Relaxed structures: TiAg

The amount of Ni in TiAg was varied, by putting it in place of one Ag atom in cells of 32, 16 and 8 atoms. In each cell the atoms and the lattice relaxed.

TiAg (P4/nmm), relaxed in HSEsol (our DFT code):
{"group": "P4/nmm", "origin": 2, "cell": {"a": 2.862, "c": 8.137}, "sites": [["Ag", "2c", 0.25, 0.25, 0.3723], ["Ti", "2c", 0.25, 0.25, 0.8867]]}

TiAg (P4/nmm), relaxed in HSE06 (our DFT code):
{"group": "P4/nmm", "origin": 2, "cell": {"a": 2.894, "c": 8.252}, "sites": [["Ag", "2c", 0.25, 0.25, 0.3711], ["Ti", "2c", 0.25, 0.25, 0.888]]}

Ni substituting for Ag in TiAg (P4/nmm), 6.25% Ni, relaxed in r2SCAN (our DFT code):
{"group": "I4mm", "cell": {"a": 8.166, "c": 16.295}, "sites": [["Ag", "2a", 0, 0, 0.6875], ["Ag", "4b", 0, 0.5, 0.1873], ["Ag", "8c", 0.245, 0.245, 0.1876], ["Ag", "8d", 0, 0.2453, 0.0628], ["Ag", "8d", 0, 0.2503, 0.5608], ["Ni", "2a", 0, 0, 0.22], ["Ti", "2a", 0, 0, 0.4304], ["Ti", "2a", 0, 0, 0.9312], ["Ti", "4b", 0, 0.5, 0.4326], ["Ti", "8c", 0.2496, 0.2496, 0.9316], ["Ti", "8d", 0, 0.2494, 0.3142], ["Ti", "8d", 0, 0.2498, 0.8157]]}

Ni substituting for Ag in TiAg (P4/nmm), 6.25% Ni, relaxed in PBEsol (our DFT code):
{"group": "I4mm", "cell": {"a": 8.104, "c": 16.037}, "sites": [["Ag", "2a", 0, 0, 0.6876], ["Ag", "4b", 0, 0.5, 0.1873], ["Ag", "8c", 0.2458, 0.2458, 0.1876], ["Ag", "8d", 0, 0.245, 0.0632], ["Ag", "8d", 0, 0.2503, 0.5611], ["Ni", "2a", 0, 0, 0.2155], ["Ti", "2a", 0, 0, 0.4311], ["Ti", "2a", 0, 0, 0.932], ["Ti", "4b", 0, 0.5, 0.4331], ["Ti", "8c", 0.2497, 0.2497, 0.9322], ["Ti", "8d", 0, 0.2492, 0.3138], ["Ti", "8d", 0, 0.2498, 0.8154]]}

Ni substituting for Ag in TiAg (P4/nmm), 6.25% Ni, relaxed in r2SCAN+SOC (our DFT code):
{"group": "I4mm", "cell": {"a": 8.166, "c": 16.285}, "sites": [["Ag", "2a", 0, 0, 0.6876], ["Ag", "4b", 0, 0.5, 0.1873], ["Ag", "8c", 0.2452, 0.2452, 0.1875], ["Ag", "8d", 0, 0.2452, 0.0629], ["Ag", "8d", 0, 0.2502, 0.5609], ["Ni", "2a", 0, 0, 0.2197], ["Ti", "2a", 0, 0, 0.4304], ["Ti", "2a", 0, 0, 0.9314], ["Ti", "4b", 0, 0.5, 0.4327], ["Ti", "8c", 0.2497, 0.2497, 0.9317], ["Ti", "8d", 0, 0.2494, 0.3141], ["Ti", "8d", 0, 0.2498, 0.8157]]}

Ni substituting for Ag in TiAg (P4/nmm), 6.25% Ni, relaxed in HSEsol (our DFT code):
{"group": "I4mm", "cell": {"a": 8.086, "c": 16.159}, "sites": [["Ag", "2a", 0, 0, 0.6876], ["Ag", "4b", 0, 0.5, 0.1874], ["Ag", "8c", 0.2451, 0.2451, 0.1875], ["Ag", "8d", 0, 0.2452, 0.063], ["Ag", "8d", 0, 0.2505, 0.5609], ["Ni", "2a", 0, 0, 0.2207], ["Ti", "2a", 0, 0, 0.4298], ["Ti", "2a", 0, 0, 0.93], ["Ti", "4b", 0, 0.5, 0.4317], ["Ti", "8c", 0.2494, 0.2494, 0.9307], ["Ti", "8d", 0, 0.249, 0.315], ["Ti", "8d", 0, 0.2502, 0.8163]]}

Ni substituting for Ag in TiAg (P4/nmm), 6.25% Ni, relaxed in HSE06 (our DFT code):
{"group": "I4mm", "cell": {"a": 8.173, "c": 16.411}, "sites": [["Ag", "2a", 0, 0, 0.6881], ["Ag", "4b", 0, 0.5, 0.188], ["Ag", "8c", 0.2446, 0.2446, 0.188], ["Ag", "8d", 0, 0.2457, 0.0621], ["Ag", "8d", 0, 0.2505, 0.5603], ["Ni", "2a", 0, 0, 0.2233], ["Ti", "2a", 0, 0, 0.4291], ["Ti", "2a", 0, 0, 0.9292], ["Ti", "4b", 0, 0.5, 0.4309], ["Ti", "8c", 0.2493, 0.2493, 0.9299], ["Ti", "8d", 0, 0.249, 0.3158], ["Ti", "8d", 0, 0.2502, 0.817]]}

Ni substituting for Ag in TiAg (P4/nmm), 12.5% Ni, relaxed in r2SCAN (our DFT code):
{"group": "I4mm", "cell": {"a": 5.765, "c": 16.166}, "sites": [["Ag", "2a", 0, 0, 0.8118], ["Ag", "4b", 0, 0.5, 0.3116], ["Ag", "8c", 0.2454, 0.2454, 0.188], ["Ni", "2a", 0, 0, 0.339], ["Ti", "2a", 0, 0, 0.0555], ["Ti", "2a", 0, 0, 0.557], ["Ti", "4b", 0, 0.5, 0.0557], ["Ti", "8c", 0.2475, 0.2475, 0.4375]]}

Ni substituting for Ag in TiAg (P4/nmm), 12.5% Ni, relaxed in PBEsol (our DFT code):
{"group": "I4mm", "cell": {"a": 5.716, "c": 15.923}, "sites": [["Ag", "2a", 0, 0, 0.812], ["Ag", "4b", 0, 0.5, 0.3119], ["Ag", "8c", 0.2453, 0.2453, 0.1883], ["Ni", "2a", 0, 0, 0.3348], ["Ti", "2a", 0, 0, 0.0559], ["Ti", "2a", 0, 0, 0.558], ["Ti", "4b", 0, 0.5, 0.0564], ["Ti", "8c", 0.2473, 0.2473, 0.4374]]}

Ni substituting for Ag in TiAg (P4/nmm), 12.5% Ni, relaxed in r2SCAN+SOC (our DFT code):
{"group": "I4mm", "cell": {"a": 5.765, "c": 16.151}, "sites": [["Ag", "2a", 0, 0, 0.8118], ["Ag", "4b", 0, 0.5, 0.3116], ["Ag", "8c", 0.2455, 0.2455, 0.188], ["Ni", "2a", 0, 0, 0.3388], ["Ti", "2a", 0, 0, 0.0556], ["Ti", "2a", 0, 0, 0.5571], ["Ti", "4b", 0, 0.5, 0.0558], ["Ti", "8c", 0.2475, 0.2475, 0.4375]]}

Ni substituting for Ag in TiAg (P4/nmm), 12.5% Ni, relaxed in HSEsol (our DFT code):
{"group": "I4mm", "cell": {"a": 5.706, "c": 16.069}, "sites": [["Ag", "2a", 0, 0, 0.812], ["Ag", "4b", 0, 0.5, 0.3115], ["Ag", "8c", 0.2459, 0.2459, 0.1879], ["Ni", "2a", 0, 0, 0.341], ["Ti", "2a", 0, 0, 0.0543], ["Ti", "2a", 0, 0, 0.5557], ["Ti", "4b", 0, 0.5, 0.0545], ["Ti", "8c", 0.2478, 0.2478, 0.4383]]}

Ni substituting for Ag in TiAg (P4/nmm), 12.5% Ni, relaxed in HSE06 (our DFT code):
{"group": "I4mm", "cell": {"a": 5.766, "c": 16.332}, "sites": [["Ag", "2a", 0, 0, 0.8124], ["Ag", "4b", 0, 0.5, 0.3118], ["Ag", "8c", 0.2463, 0.2463, 0.187], ["Ni", "2a", 0, 0, 0.3441], ["Ti", "2a", 0, 0, 0.0535], ["Ti", "2a", 0, 0, 0.5546], ["Ti", "4b", 0, 0.5, 0.0537], ["Ti", "8c", 0.248, 0.248, 0.439]]}

Ni substituting for Ag in TiAg (P4/nmm), 25% Ni, relaxed in r2SCAN (our DFT code):
8
Lattice="3.179 3.179 0 3.179 -3.179 0 0 3.179 -6.3437" pbc="T T T"
Ti 4.768 3.179 -5.593
Ti 1.589 3.179 -5.547
Ag 3.179 1.589 -3.938
Ag 3.179 4.768 -3.938
Ag 1.589 0 -2.385
Ni 4.768 0 -2.168
Ti 3.179 -1.589 -0.903
Ti 3.179 1.589 -0.903

Ni substituting for Ag in TiAg (P4/nmm), 25% Ni, relaxed in PBEsol (our DFT code):
8
Lattice="3.1624 3.1624 0 3.1624 -3.1624 0 0 3.1624 -6.2487" pbc="T T T"
Ti 1.581 3.162 -5.461
Ti 4.744 3.162 -5.503
Ag 3.162 1.581 -3.882
Ag 3.162 4.744 -3.882
Ag 1.581 0 -2.344
Ni 4.744 0 -2.147
Ti 3.162 -1.581 -0.888
Ti 3.162 1.581 -0.888

Ni substituting for Ag in TiAg (P4/nmm), 25% Ni, relaxed in LDA (VASP):
8
Lattice="3.1311 3.1311 0 3.1311 -3.1311 0 0 3.1311 -6.1691" pbc="T T T"
Ti 1.566 3.131 -5.391
Ti 4.697 3.131 -5.432
Ag 3.131 1.566 -3.832
Ag 3.131 4.697 -3.832
Ag 1.566 0 -2.313
Ni 4.697 0 -2.123
Ti 3.131 -1.566 -0.876
Ti 3.131 1.566 -0.876

Ni substituting for Ag in TiAg (P4/nmm), 25% Ni, relaxed in r2SCAN+SOC (our DFT code):
8
Lattice="3.18 3.18 0 3.18 -3.18 0 0 3.18 -6.3368" pbc="T T T"
Ti 4.77 3.18 -5.586
Ti 1.59 3.18 -5.54
Ag 3.18 1.59 -3.934
Ag 3.18 4.77 -3.934
Ag 1.59 0 -2.382
Ni 4.77 0 -2.167
Ti 3.18 -1.59 -0.902
Ti 3.18 1.59 -0.902

Ni substituting for Ag in TiAg (P4/nmm), 25% Ni, relaxed in HSEsol (our DFT code):
8
Lattice="3.1315 3.1315 0 3.1315 -3.1315 0 0 3.1315 -6.3417" pbc="T T T"
Ti 1.566 3.131 -5.559
Ti 4.697 3.131 -5.593
Ag 3.131 1.566 -3.938
Ag 3.131 4.697 -3.938
Ag 1.566 0 -2.382
Ni 4.697 0 -2.165
Ti 3.131 -1.566 -0.896
Ti 3.131 1.566 -0.896

Ni substituting for Ag in TiAg (P4/nmm), 25% Ni, relaxed in HSE06 (our DFT code):
8
Lattice="3.1501 3.1501 0 3.1501 -3.1501 0 0 3.1501 -6.4786" pbc="T T T"
Ti 1.575 3.15 -5.693
Ti 4.725 3.15 -5.725
Ag 3.15 1.575 -4.027
Ag 3.15 4.725 -4.027
Ag 1.575 0 -2.432
Ni 4.725 0 -2.193
Ti 3.15 -1.575 -0.908
Ti 3.15 1.575 -0.908
